Relaxed structures: ZrTeS4

One point defect at a time was put into a sheet of ZrTeS4: Te-on-Zr antisite; Te vacancy; Zr-on-Te antisite. The perfect cell has 36 atoms. Its lattice was held, and the atoms relaxed.

A sheet of ZrTeS4, relaxed in r2SCAN+D3(BJ):
36
Lattice="11.1825 6.5646 0 -11.1825 6.5646 0 0 0 15.996" pbc="T T F"
S -7.455 4.446 6.522
S -3.728 4.446 6.522
S 0 4.446 6.522
S 3.728 4.446 6.522
S 7.455 4.446 6.522
S 0 11.011 6.522
S -9.319 7.637 6.569
S -5.591 7.637 6.569
S -1.864 7.637 6.569
S 1.864 7.637 6.569
S 5.591 7.637 6.569
S 9.319 7.637 6.569
Zr 0 0 7.998
Te -5.591 3.282 7.998
Te -1.864 3.282 7.998
Te 1.864 3.282 7.998
Te 5.591 3.282 7.998
Zr -7.455 6.565 7.998
Zr -3.728 6.565 7.998
Zr 0 6.565 7.998
Zr 3.728 6.565 7.998
Zr 7.455 6.565 7.998
Te -1.864 9.847 7.998
Te 1.864 9.847 7.998
S -9.319 5.493 9.427
S -5.591 5.493 9.427
S -1.864 5.493 9.427
S 1.864 5.493 9.427
S 5.591 5.493 9.427
S 9.319 5.493 9.427
S 0 2.118 9.474
S -7.455 8.683 9.474
S -3.728 8.683 9.474
S 0 8.683 9.474
S 3.728 8.683 9.474
S 7.455 8.683 9.474

A neutral Te-on-Zr antisite in a sheet of ZrTeS4, 36-atom cell, relaxed in r2SCAN:
36
Lattice="11.2298 6.5889 0 -11.2298 6.5889 0 0 0 15.996" pbc="T T F"
S -7.481 4.463 6.523
S -3.746 4.464 6.523
S 0 4.462 6.533
S 3.746 4.464 6.523
S 7.481 4.463 6.523
S -9.29 7.662 6.539
S 9.29 7.662 6.539
S 0 10.995 6.453
S -5.591 7.669 6.568
S -1.866 7.665 6.568
S 1.866 7.665 6.568
S 5.591 7.669 6.568
Te 0 0 7.998
Te -5.615 3.294 7.998
Te -1.878 3.301 8.011
Te 1.878 3.301 8.011
Te 5.615 3.294 7.998
Zr -7.459 6.589 7.998
Zr -3.743 6.589 7.998
Zr 0 6.589 7.998
Zr 3.743 6.589 7.998
Zr 7.459 6.589 7.998
Te -1.878 9.877 7.985
Te 1.878 9.877 7.985
S -5.591 5.509 9.428
S -1.866 5.513 9.428
S 1.866 5.513 9.428
S 5.591 5.509 9.428
S 0 2.183 9.543
S -9.29 5.516 9.457
S 9.29 5.516 9.457
S -7.481 8.715 9.473
S -3.746 8.714 9.473
S 0 8.715 9.463
S 3.746 8.714 9.473
S 7.481 8.715 9.473

A neutral Te-on-Zr antisite in a sheet of ZrTeS4, 36-atom cell, relaxed in PBEsol:
36
Lattice="11.1064 6.5226 0 -11.1064 6.5226 0 0 0 15.996" pbc="T T F"
S 0 10.892 6.448
S -7.393 4.426 6.519
S -3.701 4.419 6.523
S 0 4.413 6.537
S 3.701 4.419 6.523
S 7.393 4.426 6.519
S -9.181 7.588 6.544
S 9.181 7.588 6.544
S -5.523 7.592 6.564
S -1.843 7.583 6.563
S 1.843 7.583 6.563
S 5.523 7.592 6.564
Te 0 0 7.998
Te -5.553 3.261 7.998
Te -1.858 3.262 8.014
Te 1.858 3.262 8.014
Te 5.553 3.261 7.998
Zr -7.358 6.523 7.998
Zr -3.69 6.523 7.998
Zr 0 6.523 7.998
Zr 3.69 6.523 7.998
Zr 7.358 6.523 7.998
Te -1.858 9.784 7.982
Te 1.858 9.784 7.982
S -5.523 5.453 9.432
S -1.843 5.462 9.433
S 1.843 5.462 9.433
S 5.523 5.453 9.432
S 0 2.153 9.548
S -9.181 5.457 9.452
S 9.181 5.457 9.452
S -7.393 8.62 9.477
S -3.701 8.626 9.473
S 0 8.632 9.459
S 3.701 8.626 9.473
S 7.393 8.62 9.477

A neutral Te-on-Zr antisite in a sheet of ZrTeS4, 36-atom cell, relaxed in r2SCAN+D3(BJ):
36
Lattice="11.1825 6.5646 0 -11.1825 6.5646 0 0 0 15.996" pbc="T T F"
S 0 10.955 6.448
S -7.45 4.446 6.519
S -3.73 4.447 6.518
S 0 4.446 6.528
S 3.73 4.447 6.518
S 7.45 4.446 6.519
S -9.251 7.634 6.534
S 9.251 7.634 6.534
S -5.567 7.641 6.563
S -1.858 7.638 6.563
S 1.858 7.638 6.563
S 5.567 7.641 6.563
Te 0 0 7.998
Te -5.591 3.282 7.998
Te -1.87 3.288 8.011
Te 1.87 3.288 8.011
Te 5.591 3.282 7.998
Zr -7.428 6.565 7.998
Zr -3.727 6.565 7.998
Zr 0 6.565 7.998
Zr 3.727 6.565 7.998
Zr 7.428 6.565 7.998
Te -1.87 9.841 7.985
Te 1.87 9.841 7.985
S -5.567 5.488 9.433
S -1.858 5.491 9.433
S 1.858 5.491 9.433
S 5.567 5.488 9.433
S 0 2.174 9.548
S -9.251 5.496 9.462
S 9.251 5.496 9.462
S -7.45 8.683 9.477
S -3.73 8.682 9.478
S 0 8.683 9.468
S 3.73 8.682 9.478
S 7.45 8.683 9.477

A neutral Te vacancy in a sheet of ZrTeS4, 36-atom cell, relaxed in r2SCAN:
35
Lattice="11.2298 6.5889 0 -11.2298 6.5889 0 0 0 15.996" pbc="T T F"
S 1.872 7.153 6.372
S -3.669 4.476 6.532
S 7.412 4.476 6.532
S -1.87 1.149 6.607
S -0.102 4.38 6.577
S 3.845 4.38 6.577
S -7.429 4.481 6.557
S -9.358 7.672 6.559
S -5.617 7.738 6.607
S -1.858 7.686 6.572
S 5.602 7.686 6.572
S -0.058 11.07 6.557
Te -1.944 3.294 7.998
Te 1.872 3.294 7.998
Zr -7.545 6.505 8.035
Zr -3.743 6.589 7.998
Zr 7.487 6.589 7.998
Zr 0.059 6.673 7.961
Zr 3.685 6.673 7.961
Te -5.542 9.883 7.998
Te -1.615 9.883 7.998
Te 5.358 9.883 7.998
Zr 0.059 13.094 8.035
S -0.102 2.209 9.419
S -1.87 5.44 9.389
S 5.613 5.44 9.389
S -5.628 5.492 9.424
S 1.872 5.506 9.437
S -0.058 8.697 9.439
S 3.801 8.697 9.439
S -7.385 8.798 9.419
S -1.858 12.081 9.424
S -3.818 8.702 9.464
S 7.561 8.702 9.464
S -9.358 6.025 9.624

A neutral Te vacancy in a sheet of ZrTeS4, 36-atom cell, relaxed in PBEsol:
35
Lattice="11.1064 6.5226 0 -11.1064 6.5226 0 0 0 15.996" pbc="T T F"
S 1.851 6.881 6.38
S 1.851 1.102 6.503
S -3.673 4.426 6.541
S 7.376 4.426 6.541
S -1.859 1.127 6.589
S -7.384 4.416 6.553
S -0.094 4.376 6.59
S 3.796 4.376 6.59
S -5.545 7.65 6.589
S -1.822 7.592 6.592
S 5.524 7.592 6.592
S -0.02 10.939 6.553
Te -1.914 3.261 7.998
Te 1.851 3.261 7.998
Zr -7.451 6.451 7.952
Zr -3.702 6.523 7.998
Zr 7.404 6.523 7.998
Zr 0.046 6.594 8.044
Zr 3.656 6.594 8.044
Te -5.49 9.784 7.998
Te -1.633 9.784 7.998
Te 5.335 9.784 7.998
Zr 0.046 12.974 7.952
S -0.094 2.146 9.406
S -1.859 5.396 9.407
S 5.561 5.396 9.407
S -5.583 5.453 9.404
S 9.285 5.453 9.404
S -0.02 8.629 9.443
S 3.722 8.629 9.443
S -7.311 8.669 9.406
S 1.851 5.421 9.493
S -3.731 8.62 9.455
S 7.433 8.62 9.455
S -9.255 6.165 9.616

A neutral Te vacancy in a sheet of ZrTeS4, 36-atom cell, relaxed in r2SCAN+D3(BJ):
35
Lattice="11.1825 6.5646 0 -11.1825 6.5646 0 0 0 15.996" pbc="T T F"
S 1.864 7.169 6.363
S -3.662 4.46 6.53
S 7.39 4.46 6.53
S -1.855 1.14 6.608
S -0.102 4.367 6.564
S 3.83 4.367 6.564
S -7.402 4.455 6.562
S -9.319 7.628 6.565
S -5.6 7.705 6.608
S -1.862 7.669 6.563
S 5.589 7.669 6.563
S -0.053 11.019 6.562
Zr 0.064 6.653 7.947
Zr 3.663 6.653 7.947
Te -1.928 3.282 7.998
Te 1.864 3.282 7.998
Zr -7.519 6.476 8.049
Zr -3.728 6.565 7.998
Zr 7.455 6.565 7.998
Te -5.527 9.847 7.998
Te -1.618 9.847 7.998
Te 5.345 9.847 7.998
Zr 0.064 13.041 8.049
S -0.102 2.198 9.432
S -1.855 5.425 9.388
S 5.582 5.425 9.388
S -5.593 5.461 9.433
S 1.864 5.501 9.431
S -0.053 8.675 9.434
S 3.781 8.675 9.434
S -7.353 8.762 9.432
S -1.862 12.025 9.433
S -3.793 8.669 9.466
S 7.52 8.669 9.466
S -9.319 5.96 9.633

A neutral Zr-on-Te antisite in a sheet of ZrTeS4, 36-atom cell, relaxed in r2SCAN:
36
Lattice="11.2298 6.5889 0 -11.2298 6.5889 0 0 0 15.996" pbc="T T F"
S -3.734 4.458 6.535
S 0.01 4.478 6.527
S 3.734 4.478 6.527
S 7.478 4.458 6.535
S -9.358 7.651 6.584
S -5.629 7.651 6.581
S -1.877 7.668 6.57
S 1.872 7.718 6.58
S 5.62 7.668 6.57
S 9.373 7.651 6.581
S 0.033 10.998 6.569
S 3.71 10.998 6.569
Te -5.606 3.294 7.998
Te -1.851 3.294 7.998
Te 1.872 3.294 7.998
Te 5.594 3.294 7.998
Zr -7.498 6.556 8.005
Zr -3.743 6.589 7.998
Zr 0.011 6.622 7.991
Zr 3.732 6.622 7.991
Zr 7.487 6.589 7.998
Te -1.881 9.883 7.998
Zr 1.872 9.883 7.998
Zr 0.011 13.145 8.005
S -5.61 5.51 9.426
S -1.857 5.527 9.415
S 1.872 5.527 9.412
S 5.6 5.527 9.415
S 9.353 5.51 9.426
S 0.033 8.769 9.428
S 3.71 8.769 9.428
S 1.872 12.049 9.416
S 0.01 2.111 9.469
S -7.496 8.7 9.469
S -3.752 8.72 9.461
S 7.495 8.72 9.461

A neutral Zr-on-Te antisite in a sheet of ZrTeS4, 36-atom cell, relaxed in PBEsol:
36
Lattice="11.1064 6.5226 0 -11.1064 6.5226 0 0 0 15.996" pbc="T T F"
S -3.692 4.415 6.534
S 0.011 4.443 6.529
S 3.691 4.443 6.529
S 7.394 4.415 6.534
S -9.255 7.575 6.58
S -5.569 7.574 6.58
S -1.855 7.59 6.57
S 1.851 7.642 6.579
S 5.557 7.59 6.57
S 9.271 7.574 6.58
S 0.035 10.884 6.564
S 3.667 10.884 6.564
Te -5.538 3.261 7.998
Te -1.823 3.261 7.998
Te 1.851 3.261 7.998
Te 5.525 3.261 7.998
Zr -7.418 6.48 7.997
Zr -3.702 6.523 7.998
Zr 7.404 6.523 7.998
Zr 0.014 6.565 7.999
Zr 3.688 6.565 7.999
Te -1.866 9.784 7.998
Zr 1.851 9.784 7.998
Zr 0.014 13.003 7.997
S -5.549 5.455 9.426
S -1.836 5.472 9.416
S 1.851 5.47 9.416
S 5.538 5.472 9.416
S 9.251 5.455 9.426
S 0.035 8.684 9.432
S 3.667 8.684 9.432
S 1.851 11.926 9.417
S 0.011 2.08 9.467
S -7.415 8.603 9.467
S -3.712 8.63 9.462
S 7.414 8.63 9.462

A neutral Zr-on-Te antisite in a sheet of ZrTeS4, 36-atom cell, relaxed in r2SCAN+D3(BJ):
36
Lattice="11.1825 6.5646 0 -11.1825 6.5646 0 0 0 15.996" pbc="T T F"
S -3.718 4.441 6.53
S 7.445 4.441 6.53
S 0.01 4.461 6.522
S 3.718 4.461 6.522
S -9.319 7.624 6.58
S -5.606 7.624 6.577
S -1.869 7.641 6.565
S 5.597 7.641 6.565
S 9.334 7.624 6.577
S 1.864 7.691 6.574
S 0.032 10.957 6.564
S 3.696 10.957 6.564
Te -5.583 3.282 7.998
Te -1.844 3.282 7.998
Te 1.864 3.282 7.998
Te 5.572 3.282 7.998
Zr -7.466 6.532 8.007
Zr -3.728 6.565 7.998
Zr 0.011 6.597 7.989
Zr 3.717 6.597 7.989
Zr 7.455 6.565 7.998
Te -1.872 9.847 7.998
Zr 1.864 9.847 7.998
Zr 0.011 13.097 8.007
S -5.586 5.488 9.431
S -1.849 5.505 9.419
S 1.864 5.505 9.416
S 5.576 5.505 9.419
S 9.313 5.488 9.431
S 0.032 8.737 9.432
S 3.696 8.737 9.432
S 1.864 12.003 9.422
S 0.01 2.103 9.474
S -7.465 8.668 9.474
S -3.737 8.688 9.466
S 7.465 8.688 9.466
